Relaxed structures: AuAgTe4

A uniaxial stress strained AuAgTe4 along [010]. Positive strain is tensile. The atoms and the rest of the lattice relaxed, so that the only stress is the imposed one.

AuAgTe4 (P2/c), -0.75% uniaxial strain along [010], relaxed in r2SCAN:
{"group": "P2/c", "cell": {"a": 9.031, "b": 4.583, "c": 10.268, "beta": 124.09}, "sites": [["Ag", "2f", 0.5, 0.4781, 0.75], ["Au", "2a", 0, 0, 0], ["Te", "4g", 0.1946, 0.3906, 0.9566], ["Te", "4g", 0.294, 0.0369, 0.7941]]}

AuAgTe4 (P2/c), -0.75% uniaxial strain along [010], relaxed in PBEsol:
{"group": "P2/c", "cell": {"a": 8.856, "b": 4.336, "c": 10.126, "beta": 124.48}, "sites": [["Ag", "2f", 0.5, 0.4924, 0.75], ["Au", "2a", 0, 0, 0], ["Te", "4g", 0.1883, 0.427, 0.9502], ["Te", "4g", 0.3049, 0.0205, 0.7981]]}

AuAgTe4 (P2/c), +0.75% uniaxial strain along [010], relaxed in r2SCAN:
{"group": "P2/c", "cell": {"a": 8.989, "b": 4.652, "c": 10.225, "beta": 123.91}, "sites": [["Ag", "2f", 0.5, 0.4761, 0.75], ["Au", "2a", 0, 0, 0], ["Te", "4g", 0.1945, 0.3877, 0.9572], ["Te", "4g", 0.2946, 0.0389, 0.7945]]}

AuAgTe4 (P2/c), +0.75% uniaxial strain along [010], relaxed in PBEsol:
{"group": "P2/c", "cell": {"a": 8.821, "b": 4.401, "c": 10.087, "beta": 124.3}, "sites": [["Ag", "2f", 0.5, 0.4893, 0.75], ["Au", "2a", 0, 0, 0], ["Te", "4g", 0.1886, 0.4198, 0.9507], ["Te", "4g", 0.3046, 0.0214, 0.7978]]}

AuAgTe4 (P2/c), +1.5% uniaxial strain along [010], relaxed in r2SCAN:
{"group": "P2/c", "cell": {"a": 8.969, "b": 4.687, "c": 10.206, "beta": 123.83}, "sites": [["Ag", "2f", 0.5, 0.475, 0.75], ["Au", "2a", 0, 0, 0], ["Te", "4g", 0.1944, 0.3862, 0.9575], ["Te", "4g", 0.2948, 0.0398, 0.7947]]}

AuAgTe4 (P2/c), +1.5% uniaxial strain along [010], relaxed in PBEsol:
{"group": "P2/c", "cell": {"a": 8.801, "b": 4.434, "c": 10.069, "beta": 124.16}, "sites": [["Ag", "2f", 0.5, 0.4878, 0.75], ["Au", "2a", 0, 0, 0], ["Te", "4g", 0.1892, 0.4177, 0.9513], ["Te", "4g", 0.3039, 0.0223, 0.7977]]}

AuAgTe4 (P2/c), +1.5% uniaxial strain along [010], other dimensions held, relaxed in r2SCAN:
{"group": "P2/c", "cell": {"a": 9.01, "b": 4.687, "c": 10.244, "beta": 123.98}, "sites": [["Ag", "2f", 0.5, 0.4728, 0.75], ["Au", "2a", 0, 0, 0], ["Te", "4g", 0.1948, 0.3848, 0.9579], ["Te", "4g", 0.2941, 0.041, 0.7945]]}

AuAgTe4 (P2/c), +1.5% uniaxial strain along [010], other dimensions held, relaxed in PBEsol:
{"group": "P2/c", "cell": {"a": 8.845, "b": 4.434, "c": 10.11, "beta": 124.41}, "sites": [["Ag", "2f", 0.5, 0.4871, 0.75], ["Au", "2a", 0, 0, 0], ["Te", "4g", 0.1896, 0.4155, 0.9517], ["Te", "4g", 0.3036, 0.0232, 0.7978]]}
